Relaxed structures: Cs4GaNbBr12

A uniaxial stress strained Cs4GaNbBr12 along [1-100]. Positive strain is tensile. Indices refer to the conventional cell of the ordered crystal (R-3m). The atoms and the rest of the lattice relaxed, so that the only stress is the imposed one.

Cs4GaNbBr12 (R-3m), -0.5% uniaxial strain along [1-100], relaxed in PBE (GPAW):
{"group": "C2/m", "cell": {"a": 13.657, "b": 7.938, "c": 13.791, "beta": 109.16}, "sites": [["Br", "4i", 0.1148, 0.5, 0.3872], ["Br", "4i", 0.1161, 0, 0.884], ["Br", "8j", 0.1136, 0.2729, 0.6126], ["Br", "8j", 0.1159, 0.2309, 0.1158], ["Cs", "4i", 0.1121, 0, 0.3371], ["Cs", "4i", 0.1348, 0.5, 0.9048], ["Ga", "2a", 0, 0, 0], ["Nb", "2d", 0, 0.5, 0.5]]}

Cs4GaNbBr12 (R-3m), +0.5% uniaxial strain along [1-100], relaxed in PBE (GPAW):
{"group": "C2/m", "cell": {"a": 13.794, "b": 7.911, "c": 13.792, "beta": 109.59}, "sites": [["Br", "4i", 0.1132, 0.5, 0.3871], ["Br", "4i", 0.1148, 0, 0.884], ["Br", "8j", 0.1132, 0.2722, 0.6131], ["Br", "8j", 0.1155, 0.2315, 0.1162], ["Cs", "4i", 0.1129, 0, 0.3379], ["Cs", "4i", 0.1352, 0.5, 0.9053], ["Ga", "2a", 0, 0, 0], ["Nb", "2d", 0, 0.5, 0.5]]}

Cs4GaNbBr12 (R-3m), +1% uniaxial strain along [1-100], relaxed in PBE (GPAW) (doubtful):
{"group": "C2/m", "cell": {"a": 13.863, "b": 7.899, "c": 13.793, "beta": 109.81}, "sites": [["Br", "4i", 0.1124, 0.5, 0.3871], ["Br", "4i", 0.1142, 0, 0.8841], ["Br", "8j", 0.1131, 0.2719, 0.6133], ["Br", "8j", 0.1153, 0.2317, 0.1163], ["Cs", "4i", 0.1133, 0, 0.3382], ["Cs", "4i", 0.1354, 0.5, 0.9055], ["Ga", "2a", 0, 0, 0], ["Nb", "2d", 0, 0.5, 0.5]]}

Cs4GaNbBr12 (R-3m), +1% uniaxial strain along [1-100], other dimensions held, relaxed in PBE (GPAW):
{"group": "C2/m", "cell": {"a": 13.863, "b": 7.924, "c": 13.806, "beta": 109.56}, "sites": [["Br", "4i", 0.1125, 0.5, 0.387], ["Br", "4i", 0.1144, 0, 0.8841], ["Br", "8j", 0.1128, 0.2726, 0.6128], ["Br", "8j", 0.1149, 0.2311, 0.1159], ["Cs", "4i", 0.1127, 0, 0.3374], ["Cs", "4i", 0.1359, 0.5, 0.906], ["Ga", "2a", 0, 0, 0], ["Nb", "2d", 0, 0.5, 0.5]]}
